Magnetic moments of Gd2Pt2O7 (Fd-3m)

The starting structure is that of Eu2Pt2O7 (R-3m), with Eu replaced by Gd.

VASP relaxed the atoms and the lattice in PBE+U, with PBE PAW potentials (O, Gd, Pt), a 520 eV cutoff, Gaussian smearing of 0.05 eV, U = 6 eV on Gd f and 4×4×4 k-points along the computed cell's own vectors. The spins are collinear and spin–orbit coupling is left out, so no moment has an orbital part. An atom's moment is the part within a sphere round it, so the atoms' moments needn't add up to the cell's. In a test, a search of spin orders like the one below ended with antiparallel spins for three in four known antiferromagnets, and with parallel ones for seven in eight ferromagnets.

Computing times, on virtual CPUs of a shared Intel Xeon server
Method | k-points | Work | Runs | Total CPU time
PBE+U (VASP) | 4×4×4 | 1 cell of 22 atoms, relaxed | 4 | 5.7 h
A total includes any relaxation, mostly from another method's geometry, and further runs for band edges, spin states, other properties or references, whose cells and meshes can differ.

The PBE+U formation energy is against the pure elements, each relaxed by the same method. It includes the fitted corrections of Wang et al. (2021) that the Materials Project uses: −0.687 eV for each O. In a test on known compounds, such values lay typically 0.05 eV per atom from measured enthalpies, and over 0.18 in one case of ten. It doesn't show whether the crystal is stable against other compounds.

Property | Method and value
Net spin moment of the 22-atom cell | PBE+U gives 28.00 μB
Formation energy | PBE+U gives −2.414 eV/atom
Volume | PBE+U gives 12.67 Å³ per atom

In PBE+U the state given has parallel spins, and a gap at the computed k-points. Its spins started with sizes of 7 μB on Gd. The crystal was first relaxed from a start with parallel spins, and two other patterns of signs were then tried at that geometry. The first state is the one given. The nearest other had antiparallel spins that cancel, and lay within 1 meV per atom of Gd of it, above or below. So small a difference leaves the true order open. The relaxation kept the symmetry of the atoms and their starting spins. Any distortions of under 0.02 Å were then averaged out. The crystal started in the space group R-3m and ended in Fd-3m.

The crystal is cubic, Fd-3m (No. 227, origin choice 1), with a = 10.370 Å. These and the sites are of the conventional cell, and the computed one has 22 atoms.

Element | Site | Position | Spin moment in PBE+U (μB)
O | 8b | 0, 0, 1/2 | −0.03
O | 48f | 0, 0, 0.2131 | −0.01
Gd | 16d | 0.1250, 0.1250, 0.6250 | 6.84
Pt | 16c | 0.1250, 0.1250, 0.1250 | 0.00

The measured lattice constant a is 10.2595 Å at 295 K (Li et al., 2016; one of 2 reports), while PBE+U gives 10.370 Å.